Relaxed structures from a DFT study of interstitial W in LiNbO3 (R3c)

They can include metastable forms and reference structures, such as a clean host or a free molecule. Learned potentials proposed many of the starting structures, and made any amorphous part.

A periodic cell (Li16Nb16O48W, charge +2, atomic moments summing to 1.9 μB), relaxed in r2SCAN:
81
Lattice="-5.1376 -8.8986 0 -10.2753 0 0 -5.1376 -2.9662 -9.2559" pbc="T T T"
W -7.581 -7.303 -8.963
Nb -17.956 -10.441 -8.601
Nb -12.828 -10.348 -8.56
Li -10.267 -8.88 -8.582
Nb -15.477 -6.03 -8.637
Nb -10.26 -5.859 -8.611
O -14.497 -10.546 -7.688
O -9.362 -10.409 -7.675
O -17.211 -8.798 -7.688
O -12.027 -8.82 -7.7
O -9.283 -7.387 -7.664
O -14.419 -7.307 -7.692
O -11.904 -6.118 -7.689
O -9.543 -4.375 -7.674
O -14.776 -4.347 -7.66
O -11.84 -2.836 -7.663
O -6.692 -2.781 -7.668
O -6.909 -5.976 -7.522
Li -15.36 -8.898 -6.959
Li -12.873 -4.486 -6.981
Li -7.69 -4.325 -6.925
Li -10.254 -8.923 -6.526
Nb -12.804 -7.38 -6.281
Nb -10.255 -2.952 -6.258
Nb -5.062 -3.033 -6.305
Nb -7.706 -7.377 -6.109
O -16.051 -10.303 -5.371
O -13.811 -8.783 -5.395
O -13.479 -5.853 -5.41
O -11.223 -4.322 -5.388
O -13.681 -3.122 -5.391
O -8.57 -3.121 -5.353
O -10.896 -10.311 -5.313
O -8.664 -8.78 -5.268
O -11.172 -7.619 -5.334
O -16.274 -7.549 -5.314
O -8.439 -5.865 -5.253
O -6.128 -4.271 -5.336
Li -15.357 -5.866 -4.801
Li -17.922 -10.382 -4.692
Li -12.781 -10.364 -4.713
Li -10.319 -5.976 -4.657
Nb -15.305 -8.891 -3.99
Nb -12.77 -4.411 -3.96
Nb -10.297 -9.001 -3.899
Nb -7.721 -4.375 -3.947
O -6.749 -9.047 -3.067
O -14.623 -7.353 -3.058
O -11.811 -5.797 -3.097
O -6.693 -5.786 -3.062
O -4.207 -4.592 -3.123
O -12.116 -2.869 -3.082
O -11.945 -9.047 -2.998
O -9.565 -7.364 -3.049
O -9.349 -4.573 -2.999
O -7.005 -2.877 -3.003
O -9.256 -1.347 -3.025
O -4.145 -1.381 -2.942
Li -12.758 -7.39 -2.366
Li -7.678 -7.396 -2.364
Li -5.109 -2.993 -2.361
Li -10.27 -2.943 -2.35
Nb -5.129 -5.918 -1.837
Nb -10.178 -6.022 -1.712
Nb -2.462 -1.363 -1.698
Nb -7.707 -1.496 -1.608
O -8.315 -8.772 -0.754
O -11.037 -4.433 -0.846
O -11.115 -1.661 -0.765
O -13.514 -8.785 -0.719
O -11.259 -7.265 -0.741
O -6.009 -7.194 -0.7
O -8.55 -6.074 -0.741
O -13.704 -5.925 -0.689
O -5.693 -4.393 -0.742
O -8.659 -2.803 -0.683
O -3.393 -2.842 -0.699
O -6.002 -1.643 -0.701
Li -10.207 -8.859 -0.044
Li -7.666 -4.419 -0.021
Li -10.265 -0.02 -0.019

A periodic cell (Li16Nb16O48W, charge +4), relaxed in r2SCAN:
81
Lattice="-5.1376 -8.8986 0 -10.2753 0 0 -5.1376 -2.9662 -9.2559" pbc="T T T"
Li -12.861 -7.39 -9.247
W -15.381 -3.192 -9.056
Nb -17.839 -10.356 -8.573
Nb -12.929 -10.329 -8.626
Li -10.243 -8.959 -8.572
Nb -15.483 -5.921 -8.604
Nb -10.271 -5.981 -8.538
O -6.603 -2.931 -7.771
O -14.49 -10.621 -7.651
O -9.422 -10.615 -7.738
O -12.05 -8.948 -7.67
O -9.338 -7.443 -7.688
O -14.387 -7.302 -7.694
O -11.947 -6.185 -7.681
O -6.857 -6.096 -7.694
O -9.605 -4.455 -7.656
O -11.855 -2.889 -7.68
O -17.279 -8.864 -7.645
O -14.678 -4.361 -7.542
Li -12.784 -4.513 -6.955
Li -7.725 -4.47 -6.99
Li -15.381 -8.88 -6.912
Li -10.347 -8.874 -6.509
Nb -12.935 -7.418 -6.274
Nb -7.73 -7.463 -6.246
Nb -10.278 -3.01 -6.236
Nb -5.105 -2.972 -6.046
O -16.114 -10.379 -5.382
O -13.887 -8.821 -5.42
O -16.348 -7.638 -5.371
O -8.428 -5.89 -5.372
O -8.602 -3.199 -5.352
O -11.009 -10.331 -5.296
O -8.749 -8.769 -5.333
O -11.228 -7.655 -5.294
O -13.522 -5.89 -5.348
O -11.279 -4.386 -5.345
O -6.109 -4.365 -5.306
O -13.705 -3.1 -5.247
Li -12.921 -10.397 -4.757
Li -15.399 -6.009 -4.795
Li -7.713 -10.322 -4.652
Li -10.32 -6.012 -4.705
Nb -15.441 -8.98 -3.955
Nb -7.782 -4.58 -3.987
Nb -10.379 -8.844 -3.868
Nb -12.758 -4.474 -3.937
O -6.845 -9.154 -3.097
O -14.725 -7.427 -3.096
O -4.238 -4.68 -3.055
O -9.27 -1.416 -3.08
O -9.587 -7.383 -3.006
O -11.843 -5.858 -3.002
O -6.773 -5.901 -3.043
O -9.399 -4.661 -3.006
O -12.147 -2.983 -2.973
O -6.996 -3.01 -3.04
O -4.208 -1.398 -3.047
O -12.003 -9.074 -2.921
Li -7.718 -7.522 -2.387
Li -12.874 -7.423 -2.367
Li -10.283 -2.966 -2.355
Li -5.12 -3.046 -2.321
Nb -5.106 -5.941 -1.847
Nb -7.647 -1.723 -1.768
Nb -2.758 -1.523 -1.716
Nb -10.296 -5.933 -1.623
O -8.774 -2.869 -0.772
O -3.623 -2.921 -0.755
O -11.207 -1.578 -0.838
O -8.397 -8.898 -0.717
O -6.011 -7.499 -0.685
O -11.301 -7.362 -0.732
O -13.81 -6.231 -0.715
O -8.568 -6.157 -0.726
O -5.81 -4.594 -0.684
O -10.987 -4.481 -0.673
O -6.076 -1.767 -0.715
O -13.73 -8.977 -0.634
Li -2.617 -4.474 -0.066
Li -5.163 -0.109 -0.022

A periodic cell (Li16Nb16O48W, charge +3, atomic moments summing to 0.9 μB), relaxed in r2SCAN:
81
Lattice="-5.1376 -8.8986 0 -10.2753 0 0 -5.1376 -2.9662 -9.2559" pbc="T T T"
W -15.368 -3.131 -8.972
Nb -17.878 -10.387 -8.588
Nb -12.946 -10.352 -8.605
Li -10.256 -8.918 -8.573
Nb -10.273 -5.97 -8.55
Nb -15.472 -5.937 -8.605
O -6.702 -2.942 -7.755
O -14.533 -10.602 -7.661
O -9.436 -10.503 -7.696
O -17.29 -8.873 -7.663
O -12.062 -8.945 -7.667
O -9.342 -7.429 -7.689
O -14.39 -7.32 -7.697
O -11.944 -6.186 -7.683
O -6.847 -6.111 -7.695
O -9.609 -4.442 -7.663
O -11.88 -2.902 -7.676
O -14.653 -4.422 -7.535
Li -7.741 -4.493 -6.968
Li -15.404 -8.883 -6.925
Li -12.778 -4.534 -6.925
Li -10.336 -8.906 -6.513
Nb -7.729 -7.471 -6.255
Nb -12.918 -7.439 -6.269
Nb -10.292 -3.008 -6.237
Nb -5.108 -2.973 -6.121
O -16.13 -10.378 -5.377
O -13.88 -8.835 -5.414
O -16.343 -7.64 -5.377
O -13.518 -5.904 -5.35
O -8.412 -5.894 -5.38
O -11.283 -4.393 -5.353
O -8.624 -3.193 -5.353
O -10.999 -10.342 -5.277
O -8.742 -8.778 -5.332
O -11.22 -7.657 -5.305
O -6.129 -4.348 -5.317
O -13.708 -3.112 -5.274
Li -15.403 -5.996 -4.811
Li -10.306 -6.017 -4.705
Li -7.762 -1.515 -4.71
Li -7.725 -10.337 -4.638
Nb -15.438 -8.982 -3.955
Nb -7.759 -4.553 -3.978
Nb -10.358 -8.883 -3.868
Nb -12.776 -4.468 -3.943
O -6.837 -9.144 -3.086
O -14.724 -7.422 -3.1
O -4.251 -4.669 -3.067
O -9.285 -1.417 -3.078
O -9.598 -7.385 -3.016
O -11.856 -5.85 -3.008
O -6.777 -5.903 -3.037
O -9.4 -4.666 -3.025
O -12.139 -2.982 -2.983
O -7.03 -2.987 -3.044
O -4.178 -1.395 -3.031
O -11.995 -9.084 -2.943
Li -7.744 -7.521 -2.387
Li -12.87 -7.434 -2.371
Li -10.264 -2.98 -2.358
Li -5.134 -3.022 -2.333
Nb -5.108 -5.946 -1.844
Nb -7.674 -1.67 -1.716
Nb -2.696 -1.528 -1.676
Nb -10.291 -5.941 -1.632
O -8.758 -2.897 -0.775
O -11.179 -1.579 -0.81
O -13.692 -8.982 -0.69
O -8.394 -8.88 -0.737
O -11.293 -7.352 -0.732
O -13.802 -6.218 -0.734
O -8.568 -6.168 -0.735
O -5.805 -4.576 -0.692
O -10.982 -4.476 -0.69
O -3.593 -2.922 -0.741
O -6.052 -1.763 -0.725
O -5.975 -7.464 -0.643
Li -12.879 -4.498 -0.057
Li -7.722 -4.441 -0.001
Li -5.158 -0.094 -0.036

A periodic cell (Li38Nb38O114W, charge +4), relaxed in r2SCAN:
191
Lattice="7.7065 10.3818 4.6279 12.8441 -1.4831 -4.6279 -5.1376 11.8649 -4.6279" pbc="T T T"
Li 7.714 10.375 -9.225
O 8.391 8.959 -7.678
O 6.14 10.51 -7.677
O 8.613 11.701 -7.665
Li 5.138 8.903 -6.967
Li 10.252 8.887 -6.943
Li 7.677 13.341 -6.918
Nb 7.732 10.408 -6.257
Nb 10.281 5.913 -6.232
Nb 2.574 10.408 -6.226
Nb 10.246 14.8 -6.224
O 12.152 3.013 -5.366
O 11.98 5.734 -5.357
O 4.479 7.475 -5.375
O 9.614 7.464 -5.35
O 1.564 9.038 -5.376
O 6.739 9.015 -5.361
O 11.849 9.027 -5.366
O -0.9 10.226 -5.361
O 4.262 10.219 -5.38
O 9.394 10.192 -5.356
O 7.036 11.92 -5.358
O 12.149 11.925 -5.364
O 6.817 14.631 -5.368
O 11.947 14.664 -5.396
O 9.296 4.563 -5.342
O 6.833 5.749 -5.348
O 1.883 11.941 -5.349
O 4.136 13.454 -5.339
O 9.296 13.469 -5.346
O 9.61 16.367 -5.346
O 11.847 17.934 -5.347
Li 2.57 7.415 -5.043
Li 7.737 7.392 -4.656
Li 12.758 7.433 -4.666
Li 0.007 11.903 -4.656
Li 10.207 2.917 -4.627
Li 5.135 11.867 -4.619
Li 10.267 11.862 -4.597
Li 7.715 16.311 -4.635
Li 12.845 16.321 -4.635
Nb 12.716 4.307 -3.99
Nb 5.239 8.927 -3.991
Nb -0.074 8.971 -3.99
Nb 10.26 -0.007 -3.92
Nb 7.716 4.45 -3.907
Nb 10.299 8.886 -3.944
Nb 7.684 13.35 -3.896
Nb -2.57 13.373 -3.945
Nb 2.564 13.355 -3.908
Nb 12.847 13.364 -3.919
Nb 10.275 17.796 -3.85
Nb 15.423 17.776 -3.896
O 13.739 5.934 -3.173
O 8.591 -0.176 -3.053
O 10.948 1.547 -3.06
O 3.343 5.937 -3.126
O 0.902 7.485 -3.124
O 11.324 7.514 -3.087
O 3.464 8.827 -3.123
O 13.85 11.992 -3.059
O -1.893 14.947 -3.087
O 13.535 14.895 -3.053
O 6.133 16.426 -3.052
O 3.462 17.605 -3.06
O 5.829 1.553 -3.025
O 3.568 3.074 -3.048
O 8.705 3.085 -3.034
O 13.825 3.096 -3.043
O 6.04 4.267 -3.031
O 11.143 4.293 -3.019
O 8.396 6.002 -3.038
O 6.113 7.546 -3.031
O -1.69 8.722 -3.048
O 8.606 8.719 -3.048
O 13.751 8.727 -3.043
O 0.685 10.419 -3.03
O 10.966 10.42 -3.036
O 5.832 10.452 -3.049
O 16.129 10.451 -3.019
O -1.578 11.992 -3.048
O 3.562 11.996 -3.032
O 8.701 11.985 -3.05
O 0.881 13.167 -3.038
O 6.016 13.169 -3.025
O 11.171 13.157 -3.049
O 16.302 13.167 -3.034
O 3.253 14.893 -3.034
O 8.379 14.888 -3.047
O 0.987 16.402 -3.019
O 11.268 16.428 -3.021
O 16.415 16.423 -3.026
O 8.594 17.623 -3.021
O 13.744 17.61 -3.046
O 10.966 19.341 -3.022
Li -0.055 5.898 -2.372
Li 5.197 5.902 -2.373
Li 2.569 10.449 -2.372
Li 7.707 1.487 -2.3
Li 10.283 5.941 -2.287
Li 7.71 10.409 -2.315
Li 12.854 10.411 -2.29
Li -0.009 14.832 -2.287
Li 5.136 14.829 -2.299
Li 10.278 14.83 -2.337
Li 15.417 14.83 -2.3
Li 7.705 19.279 -2.339
Nb 2.571 7.416 -2.139
Li 15.41 5.931 -1.823
Nb 0.009 2.893 -1.656
Nb 7.767 7.458 -1.656
Nb -0.067 11.894 -1.655
Nb 10.26 2.936 -1.582
Nb 5.153 2.979 -1.603
Nb 18.022 7.403 -1.597
Nb 12.835 7.456 -1.596
Nb 10.287 11.829 -1.628
Nb 5.121 11.871 -1.604
Nb 15.397 11.894 -1.581
Nb 2.603 16.314 -1.581
Nb 7.681 16.304 -1.597
Nb 12.866 16.296 -1.597
Nb 5.103 20.771 -1.63
O 11.865 6.052 -0.768
O 17.292 8.945 -0.768
O 11.857 14.93 -0.752
O 7.003 17.861 -0.752
O 1.891 0.072 -0.729
O 4.144 1.626 -0.722
O 1.671 2.781 -0.739
O 6.816 2.803 -0.714
O 4.459 4.541 -0.729
O 9.611 4.505 -0.732
O 1.636 6.047 -0.704
O 6.73 6.05 -0.737
O 9.391 7.246 -0.736
O 14.509 7.224 -0.719
O 4.223 7.291 -0.703
O 1.85 8.908 -0.703
O 12.156 8.945 -0.717
O 7.032 8.955 -0.739
O 4.114 10.49 -0.731
O 9.269 10.499 -0.728
O 14.401 10.511 -0.74
O 19.562 10.491 -0.736
O 1.672 11.701 -0.737
O 6.797 11.674 -0.723
O 11.945 11.677 -0.73
O 17.079 11.673 -0.732
O 4.442 13.399 -0.714
O 9.577 13.387 -0.734
O 14.723 13.421 -0.71
O 6.7 14.939 -0.72
O 1.57 14.968 -0.732
O 4.263 16.135 -0.711
O 9.374 16.114 -0.749
O 1.904 17.868 -0.74
O 4.141 19.413 -0.731
O 1.669 20.596 -0.718
Li 2.598 4.365 -0.038
Li 7.786 4.415 0.001
Li 10.278 8.908 0.031
Li 15.408 8.894 -0.007
Li 5.197 8.966 -0.039
Li 7.671 13.334 -0.028
Li 12.848 13.35 0.009
Li 2.561 13.433 0.001
Li 5.138 17.794 0.009
W 2.57 7.415 0.342
Nb 5.326 5.892 0.639
Nb 2.511 10.564 0.638
Nb 10.25 14.729 0.637
Nb 10.289 5.921 0.708
Nb 7.684 10.368 0.683
Nb 12.859 10.401 0.732
Nb 5.133 14.823 0.721
O 3.405 5.964 1.454
O 3.409 8.865 1.453
O 5.984 10.166 1.541
O 5.822 7.458 1.585
O 10.948 7.477 1.579
O 8.68 9.025 1.591
O 13.842 9.03 1.582
O 11.168 10.202 1.578
O 8.386 11.918 1.579
O 6.139 13.459 1.59
O 8.617 14.664 1.597
O 5.814 16.366 1.597
Li 7.729 7.394 2.338
Li 10.299 11.849 2.313
Li 5.143 11.855 2.341

A periodic cell (Li38Nb38O114W, charge +2, atomic moments summing to 1.9 μB), relaxed in r2SCAN:
191
Lattice="7.7065 10.3818 4.6279 12.8441 -1.4831 -4.6279 -5.1376 11.8649 -4.6279" pbc="T T T"
Li 7.709 10.371 -9.24
O 8.392 8.955 -7.678
O 6.134 10.498 -7.682
O 8.603 11.691 -7.672
Li 5.145 8.9 -6.956
Li 10.266 8.898 -6.934
Li 7.697 13.344 -6.922
Nb 7.724 10.403 -6.255
Nb 10.287 5.918 -6.235
Nb 2.574 10.406 -6.226
Nb 10.267 14.818 -6.223
O 12.146 3.007 -5.367
O 9.296 4.564 -5.353
O 6.835 5.746 -5.356
O 11.977 5.752 -5.363
O 4.473 7.467 -5.374
O 9.61 7.465 -5.358
O 1.57 9.033 -5.374
O 6.727 9.013 -5.37
O 11.842 9.038 -5.372
O -0.896 10.215 -5.37
O 4.262 10.222 -5.376
O 9.383 10.199 -5.357
O 1.881 11.94 -5.357
O 7.026 11.919 -5.362
O 12.146 11.932 -5.371
O 4.141 13.475 -5.358
O 9.285 13.468 -5.354
O 6.82 14.638 -5.359
O 11.955 14.666 -5.381
O 9.605 16.363 -5.314
O 11.848 17.93 -5.314
Li 2.572 7.414 -4.954
Li 12.768 7.451 -4.669
Li 10.261 2.948 -4.618
Li 7.731 7.4 -4.638
Li 0.001 11.89 -4.638
Li 5.138 11.881 -4.624
Li 10.269 11.864 -4.612
Li 7.712 16.309 -4.636
Li 12.847 16.319 -4.63
Nb 12.832 4.369 -3.995
Nb 5.218 8.92 -3.978
Nb -0.061 8.954 -3.978
Nb 10.27 -0.005 -3.923
Nb 7.714 4.438 -3.921
Nb 10.288 8.886 -3.936
Nb 7.698 13.347 -3.907
Nb -2.566 13.36 -3.936
Nb 2.575 13.357 -3.923
Nb 12.848 13.35 -3.923
Nb 15.418 17.784 -3.907
Nb 10.276 17.795 -3.831
O 8.593 -0.18 -3.054
O 10.959 1.531 -3.052
O 3.563 3.065 -3.055
O 3.33 5.939 -3.125
O 13.673 6.007 -3.073
O 0.907 7.489 -3.12
O 11.3 7.522 -3.068
O -1.694 8.726 -3.055
O 8.604 8.714 -3.055
O 3.466 8.809 -3.122
O 5.839 10.446 -3.054
O -1.576 11.988 -3.055
O 13.836 11.984 -3.054
O 0.89 13.169 -3.05
O 11.168 13.162 -3.054
O -1.89 14.917 -3.068
O 13.535 14.889 -3.053
O 6.131 16.425 -3.053
O 3.464 17.616 -3.053
O 5.826 1.546 -3.036
O 8.711 3.08 -3.049
O 13.83 3.081 -3.037
O 6.036 4.264 -3.045
O 11.19 4.264 -3.042
O 8.397 5.989 -3.05
O 6.125 7.541 -3.047
O 13.739 8.727 -3.038
O 0.68 10.427 -3.046
O 10.965 10.428 -3.043
O 16.09 10.419 -3.042
O 3.564 11.99 -3.046
O 8.7 11.979 -3.05
O 6.022 13.165 -3.035
O 16.296 13.159 -3.048
O 3.251 14.897 -3.047
O 8.382 14.886 -3.042
O 0.983 16.447 -3.043
O 11.261 16.415 -3.008
O 16.412 16.425 -3.035
O 8.589 17.629 -3.007
O 13.74 17.606 -3.044
O 10.979 19.334 -3.004
Li -0.032 5.889 -2.355
Li 5.183 5.921 -2.355
Li 7.712 1.49 -2.306
Li 10.295 5.921 -2.318
Li 2.56 10.424 -2.346
Li 7.715 10.386 -2.307
Li 12.848 10.39 -2.294
Li -0.001 14.844 -2.317
Li 5.129 14.826 -2.306
Li 10.282 14.823 -2.329
Li 15.421 14.821 -2.306
Li 7.703 19.278 -2.326
Nb 2.565 7.412 -2.052
Li 15.403 5.941 -1.787
Nb -0.012 2.923 -1.634
Nb 5.145 2.976 -1.609
Nb 10.285 2.968 -1.61
Nb 7.747 7.422 -1.636
Nb 12.839 7.428 -1.595
Nb 17.996 7.408 -1.597
Nb 10.287 11.835 -1.627
Nb -0.028 11.892 -1.636
Nb 5.123 11.861 -1.609
Nb 15.412 11.856 -1.606
Nb 2.564 16.316 -1.607
Nb 7.681 16.302 -1.597
Nb 12.867 16.293 -1.598
Nb 5.108 20.763 -1.629
O 1.622 5.982 -0.759
O 11.863 6.041 -0.754
O 4.27 7.297 -0.755
O 1.815 8.945 -0.752
O 17.282 8.947 -0.756
O 11.859 14.924 -0.752
O 6.997 17.857 -0.75
O 1.887 0.055 -0.73
O 4.141 1.617 -0.731
O 1.663 2.766 -0.743
O 6.812 2.799 -0.726
O 4.445 4.523 -0.738
O 9.602 4.512 -0.741
O 6.732 6.045 -0.738
O 9.4 7.243 -0.741
O 14.505 7.231 -0.68
O 7.044 8.951 -0.745
O 12.161 8.954 -0.727
O 4.131 10.481 -0.739
O 9.28 10.499 -0.73
O 14.409 10.502 -0.734
O 19.555 10.478 -0.743
O 1.672 11.701 -0.736
O 6.801 11.672 -0.729
O 11.949 11.683 -0.733
O 17.09 11.673 -0.739
O 4.444 13.395 -0.726
O 9.581 13.392 -0.742
O 14.738 13.404 -0.729
O 6.698 14.935 -0.728
O 1.567 14.953 -0.741
O 4.241 16.126 -0.727
O 9.37 16.12 -0.744
O 1.893 17.862 -0.733
O 4.144 19.401 -0.734
O 1.672 20.582 -0.726
Li 5.202 8.948 -0.05
Li 2.585 4.361 -0.04
Li 7.732 4.44 0.007
Li 10.28 8.902 0.016
Li 15.409 8.9 -0.008
Li 7.684 13.332 -0.008
Li 12.859 13.339 0.005
Li 2.563 13.37 0.007
Li 5.125 17.786 0.006
W 2.564 7.405 0.402
Nb 5.217 5.949 0.635
Nb 2.511 10.437 0.638
Nb 10.256 14.747 0.65
Nb 10.278 5.923 0.706
Nb 7.69 10.371 0.691
Nb 12.851 10.386 0.72
Nb 5.126 14.825 0.707
O 3.374 5.86 1.542
O 3.498 8.881 1.545
O 5.826 7.462 1.591
O 10.957 7.472 1.574
O 8.689 9.015 1.584
O 13.843 9.024 1.585
O 6.001 10.176 1.557
O 11.165 10.201 1.578
O 8.383 11.914 1.574
O 6.129 13.459 1.579
O 8.607 14.647 1.579
O 5.815 16.366 1.584
Li 7.713 7.404 2.333
Li 5.127 11.851 2.313
Li 10.278 11.852 2.32

A periodic cell (Li38Nb38O114W), relaxed in r2SCAN:
191
Lattice="7.7065 10.3818 4.6279 12.8441 -1.4831 -4.6279 -5.1376 11.8649 -4.6279" pbc="T T T"
O 8.405 8.954 -7.688
O 6.138 10.487 -7.699
O 8.595 11.687 -7.685
Li 5.163 8.891 -6.968
Li 10.277 8.91 -6.947
Li 7.702 13.343 -6.929
Nb 7.723 10.396 -6.265
Nb 10.31 5.915 -6.25
Nb 2.58 10.41 -6.241
Nb 10.269 14.819 -6.213
O 12.164 3.012 -5.386
O 9.325 4.565 -5.363
O 6.847 5.743 -5.381
O 12.01 5.753 -5.386
O 4.481 7.462 -5.397
O 9.623 7.461 -5.372
O 1.573 9.034 -5.389
O 6.727 9.006 -5.394
O 11.847 9.049 -5.397
O -0.89 10.214 -5.393
O 4.267 10.233 -5.39
O 9.385 10.203 -5.371
O 1.879 11.945 -5.386
O 7.017 11.909 -5.37
O 12.141 11.933 -5.384
O 9.262 13.449 -5.361
O 4.136 13.513 -5.391
O 6.821 14.636 -5.352
O 11.95 14.66 -5.373
O 9.592 16.352 -5.277
O 11.856 17.921 -5.296
Li 2.583 7.419 -4.933
Li 12.771 7.464 -4.687
Li 5.133 11.91 -4.662
Li 10.315 2.97 -4.618
Li 7.742 7.394 -4.648
Li 0.001 11.903 -4.65
Li 10.274 11.872 -4.628
Li 7.705 16.299 -4.63
Li 12.857 16.31 -4.64
Nb 7.718 4.408 -3.963
Nb 12.981 4.42 -4.024
Nb 5.206 8.917 -3.986
Nb 10.299 8.885 -3.952
Nb -0.062 8.955 -3.994
Nb -2.579 13.359 -3.952
Nb 2.615 13.369 -3.969
Nb 10.282 -0.005 -3.937
Nb 7.7 13.339 -3.919
Nb 12.857 13.331 -3.935
Nb 15.427 17.781 -3.918
Nb 10.279 17.794 -3.828
O 3.452 8.788 -3.172
O 8.596 -0.184 -3.073
O 10.974 1.513 -3.053
O 3.557 3.059 -3.07
O 8.722 3.078 -3.071
O 6.038 4.256 -3.073
O 3.345 5.931 -3.142
O 8.394 5.974 -3.073
O 0.899 7.487 -3.132
O 6.142 7.542 -3.084
O 11.309 7.519 -3.081
O -1.69 8.742 -3.064
O 8.622 8.712 -3.082
O 13.727 8.725 -3.054
O 0.684 10.426 -3.068
O 5.846 10.436 -3.065
O 10.975 10.429 -3.056
O -1.572 11.994 -3.084
O 3.573 11.984 -3.074
O 8.696 11.967 -3.055
O 16.289 13.147 -3.064
O 0.91 13.164 -3.078
O 11.161 13.16 -3.074
O -1.898 14.905 -3.071
O 3.249 14.902 -3.069
O 13.536 14.883 -3.069
O 6.137 16.431 -3.07
O 3.476 17.641 -3.05
O 13.748 17.605 -3.054
O 5.829 1.548 -3.042
O 13.823 3.051 -3.04
O 11.233 4.256 -3.035
O 13.709 6.052 -3.025
O 16.066 10.389 -3.035
O 13.816 11.971 -3.048
O 6.018 13.166 -3.049
O 8.384 14.88 -3.047
O 11.261 16.408 -3.007
O 16.417 16.424 -3.039
O 0.956 16.496 -3.006
O 8.591 17.638 -3.003
O 10.987 19.335 -3.006
Li -0.051 5.875 -2.374
Li 5.208 5.924 -2.389
Li 10.317 5.906 -2.364
Li 2.566 10.415 -2.367
Li -0.004 14.862 -2.359
Li 7.738 1.496 -2.324
Li 7.724 10.367 -2.316
Li 12.859 10.372 -2.303
Li 10.274 14.806 -2.347
Li 15.422 14.8 -2.321
Li 5.104 14.853 -2.327
Li 7.698 19.294 -2.342
Nb 2.555 7.386 -2.053
Li 15.402 5.922 -1.777
Nb -0.053 2.946 -1.657
Nb 10.334 3.033 -1.669
Nb 15.449 11.793 -1.652
Nb 0.005 11.907 -1.653
Nb 2.44 16.323 -1.694
Nb 5.14 2.993 -1.622
Nb 7.743 7.394 -1.645
Nb 12.849 7.419 -1.596
Nb 18 7.401 -1.594
Nb 10.296 11.834 -1.645
Nb 5.125 11.854 -1.629
Nb 7.681 16.303 -1.612
Nb 12.873 16.283 -1.615
Nb 5.108 20.758 -1.648
O 1.648 2.742 -0.771
O 4.432 4.551 -0.763
O 1.687 5.891 -0.804
O 11.873 6.04 -0.76
O 6.713 6.071 -0.764
O 9.412 7.242 -0.756
O 4.303 7.454 -0.84
O 1.802 8.924 -0.795
O 17.287 8.945 -0.761
O 7.069 8.958 -0.77
O 4.131 10.476 -0.755
O 19.552 10.47 -0.761
O 1.668 11.686 -0.752
O 9.584 13.396 -0.768
O 14.772 13.386 -0.759
O 6.702 14.932 -0.752
O 11.876 14.913 -0.762
O 4.207 16.089 -0.76
O 9.376 16.126 -0.757
O 6.988 17.852 -0.759
O 1.885 0.042 -0.744
O 4.141 1.632 -0.745
O 6.797 2.824 -0.733
O 9.588 4.527 -0.749
O 14.514 7.234 -0.664
O 12.167 8.963 -0.737
O 9.297 10.499 -0.745
O 14.41 10.496 -0.728
O 6.804 11.668 -0.746
O 11.954 11.69 -0.742
O 17.114 11.678 -0.746
O 4.437 13.369 -0.734
O 1.557 14.923 -0.742
O 1.899 17.868 -0.725
O 4.159 19.395 -0.74
O 1.695 20.577 -0.734
Li 5.245 8.986 -0.05
Li 2.576 4.308 -0.049
Li 7.683 4.483 -0.032
Li 10.288 8.899 -0.005
Li 15.414 8.903 -0.009
Li 2.563 13.32 -0.002
Li 7.662 13.336 -0.013
Li 12.89 13.329 -0.026
Li 5.097 17.759 -0.046
Li 2.571 22.228 0.002
W 2.613 7.377 0.419
Nb 5.048 6.082 0.571
Nb 2.504 10.306 0.611
Nb 10.258 14.743 0.634
Nb 5.079 14.869 0.641
Nb 10.267 5.928 0.691
Nb 7.701 10.375 0.677
Nb 12.853 10.39 0.71
O 8.388 11.915 1.545
O 6.128 13.49 1.545
O 3.286 5.818 1.624
O 5.829 7.489 1.579
O 10.968 7.478 1.556
O 3.56 8.856 1.589
O 8.697 9.009 1.569
O 13.841 9.024 1.577
O 6.019 10.185 1.553
O 11.165 10.211 1.569
O 8.611 14.65 1.552
O 5.811 16.38 1.555
Li 7.692 7.406 2.311
Li 5.114 11.856 2.261
Li 10.262 11.861 2.317
